Relaxed structures: CrGa2AlO6

In CrGa2AlO6, one Cr atom in 4 was replaced by Ni, Sn or Pt. All runs used one cell of 40 atoms, in which the atoms and the lattice relaxed.

Ni substituting for Cr in CrGa2AlO6 (R3), 1 in 4, spin-polarized, relaxed in r2SCAN:
{"group": "R3", "cell": {"a": 9.852, "c": 13.338}, "sites": [["Al", "3a", 0, 0, 0.2085], ["Al", "9b", 0.1663, 0.3339, 0.5411], ["Cr", "9b", 0.1671, 0.8323, 0.0395], ["Ga", "3a", 0, 0, 0.0006], ["Ga", "3a", 0, 0, 0.505], ["Ga", "9b", 0.0006, 0.4999, 0.4992], ["Ga", "9b", 0.1684, 0.3371, 0.3341], ["Ni", "3a", 0, 0, 0.7082], ["O", "9b", 0.0036, 0.6522, 0.1107], ["O", "9b", 0.0038, 0.1514, 0.1112], ["O", "9b", 0.0068, 0.3488, 0.609], ["O", "9b", 0.0082, 0.8472, 0.6068], ["O", "9b", 0.0087, 0.8268, 0.9416], ["O", "9b", 0.0135, 0.1841, 0.4447], ["O", "9b", 0.1675, 0.4805, 0.445], ["O", "9b", 0.1727, 0.6806, 0.9419]]}

Ni substituting for Cr in CrGa2AlO6 (R3), 1 in 4, spin-polarized, relaxed in PBEsol:
{"group": "R3", "cell": {"a": 9.865, "c": 13.316}, "sites": [["Al", "3a", 0, 0, 0.209], ["Al", "9b", 0.1663, 0.3339, 0.5411], ["Cr", "9b", 0.1673, 0.8324, 0.0392], ["Ga", "3a", 0, 0, 0.5051], ["Ga", "3a", 0, 0, 0.9998], ["Ga", "9b", 0.0008, 0.4996, 0.4982], ["Ga", "9b", 0.1689, 0.338, 0.3338], ["Ni", "3a", 0, 0, 0.7083], ["O", "9b", 0.005, 0.6534, 0.1105], ["O", "9b", 0.0062, 0.1529, 0.1112], ["O", "9b", 0.0071, 0.3497, 0.6096], ["O", "9b", 0.009, 0.8478, 0.6069], ["O", "9b", 0.0094, 0.8263, 0.9422], ["O", "9b", 0.0121, 0.184, 0.4443], ["O", "9b", 0.1685, 0.4806, 0.4454], ["O", "9b", 0.1733, 0.6819, 0.9424]]}

Sn substituting for Cr in CrGa2AlO6 (R3), 1 in 4, spin-polarized, relaxed in r2SCAN:
{"group": "R3", "cell": {"a": 9.957, "c": 13.459}, "sites": [["Al", "3a", 0, 0, 0.2061], ["Al", "9b", 0.0007, 0.5013, 0.2078], ["Cr", "9b", 0.0025, 0.5015, 0.7085], ["Ga", "3a", 0, 0, 0.0008], ["Ga", "3a", 0, 0, 0.4931], ["Ga", "9b", 0.0087, 0.5038, 0.9994], ["Ga", "9b", 0.1681, 0.8305, 0.8373], ["O", "9b", 0.0016, 0.8432, 0.6069], ["O", "9b", 0.002, 0.1491, 0.1124], ["O", "9b", 0.0052, 0.327, 0.9398], ["O", "9b", 0.0058, 0.8273, 0.9401], ["O", "9b", 0.0207, 0.6844, 0.4454], ["O", "9b", 0.0211, 0.1864, 0.4441], ["O", "9b", 0.1611, 0.4788, 0.445], ["O", "9b", 0.1741, 0.1566, 0.2753], ["Sn", "3a", 0, 0, 0.7112]]}

Sn substituting for Cr in CrGa2AlO6 (R3), 1 in 4, spin-polarized, relaxed in PBEsol:
{"group": "R3", "cell": {"a": 9.981, "c": 13.442}, "sites": [["Al", "3a", 0, 0, 0.2059], ["Al", "9b", 0.0012, 0.5007, 0.2084], ["Cr", "9b", 0.0019, 0.5009, 0.707], ["Ga", "3a", 0, 0, 0.0001], ["Ga", "3a", 0, 0, 0.493], ["Ga", "9b", 0.0087, 0.5043, 0.9988], ["Ga", "9b", 0.1679, 0.8289, 0.8356], ["O", "9b", 0.0017, 0.6492, 0.111], ["O", "9b", 0.0026, 0.8434, 0.6066], ["O", "9b", 0.0045, 0.1505, 0.1119], ["O", "9b", 0.007, 0.3263, 0.9423], ["O", "9b", 0.0072, 0.826, 0.9412], ["O", "9b", 0.0167, 0.1859, 0.444], ["O", "9b", 0.1603, 0.4767, 0.4466], ["O", "9b", 0.174, 0.1555, 0.275], ["Sn", "3a", 0, 0, 0.7126]]}

Pt substituting for Cr in CrGa2AlO6 (R3), 1 in 4, spin-polarized, relaxed in r2SCAN:
{"group": "R3", "cell": {"a": 9.923, "c": 13.408}, "sites": [["Al", "3a", 0, 0, 0.207], ["Al", "9b", 0.1662, 0.3342, 0.5417], ["Cr", "9b", 0.0005, 0.5, 0.7065], ["Ga", "3a", 0, 0, 0.0004], ["Ga", "3a", 0, 0, 0.4987], ["Ga", "9b", 0.0038, 0.5019, 0.0015], ["Ga", "9b", 0.1671, 0.8302, 0.8344], ["O", "9b", 0.0011, 0.6495, 0.1102], ["O", "9b", 0.0027, 0.8392, 0.6038], ["O", "9b", 0.0038, 0.1503, 0.1115], ["O", "9b", 0.0061, 0.3468, 0.61], ["O", "9b", 0.0084, 0.8274, 0.9414], ["O", "9b", 0.0153, 0.1836, 0.4443], ["O", "9b", 0.1582, 0.4733, 0.4476], ["O", "9b", 0.1745, 0.158, 0.2747], ["Pt", "3a", 0, 0, 0.7077]]}

Pt substituting for Cr in CrGa2AlO6 (R3), 1 in 4, spin-polarized, relaxed in PBEsol:
{"group": "R3", "cell": {"a": 9.936, "c": 13.384}, "sites": [["Al", "3a", 0, 0, 0.2072], ["Al", "9b", 0.1664, 0.3343, 0.5419], ["Cr", "9b", 0.0005, 0.5001, 0.7063], ["Ga", "3a", 0, 0, 0], ["Ga", "3a", 0, 0, 0.4979], ["Ga", "9b", 0.0041, 0.5018, 0.001], ["Ga", "9b", 0.1672, 0.8303, 0.8338], ["O", "9b", 0.0026, 0.6505, 0.1103], ["O", "9b", 0.0028, 0.84, 0.6041], ["O", "9b", 0.0054, 0.1513, 0.1116], ["O", "9b", 0.0067, 0.3481, 0.6103], ["O", "9b", 0.0088, 0.8268, 0.9418], ["O", "9b", 0.0144, 0.1843, 0.4443], ["O", "9b", 0.1596, 0.4743, 0.4474], ["O", "9b", 0.1749, 0.1574, 0.2752], ["Pt", "3a", 0, 0, 0.7073]]}

Pt substituting for Cr in CrGa2AlO6 (R3), 1 in 4, spin-polarized, relaxed in r2SCAN+rVV10:
{"group": "R3", "cell": {"a": 9.905, "c": 13.367}, "sites": [["Al", "3a", 0, 0, 0.2072], ["Al", "9b", 0.1662, 0.3342, 0.5418], ["Cr", "9b", 0.0005, 0.5001, 0.7066], ["Ga", "3a", 0, 0, 0.0003], ["Ga", "3a", 0, 0, 0.4988], ["Ga", "9b", 0.0038, 0.5018, 0.0014], ["Ga", "9b", 0.1671, 0.8302, 0.8343], ["O", "9b", 0.0011, 0.6495, 0.1102], ["O", "9b", 0.0027, 0.8392, 0.6039], ["O", "9b", 0.0039, 0.1504, 0.1115], ["O", "9b", 0.0062, 0.3469, 0.61], ["O", "9b", 0.0084, 0.8273, 0.9413], ["O", "9b", 0.0152, 0.1836, 0.4443], ["O", "9b", 0.1581, 0.4732, 0.4475], ["O", "9b", 0.1745, 0.158, 0.2748], ["Pt", "3a", 0, 0, 0.7079]]}
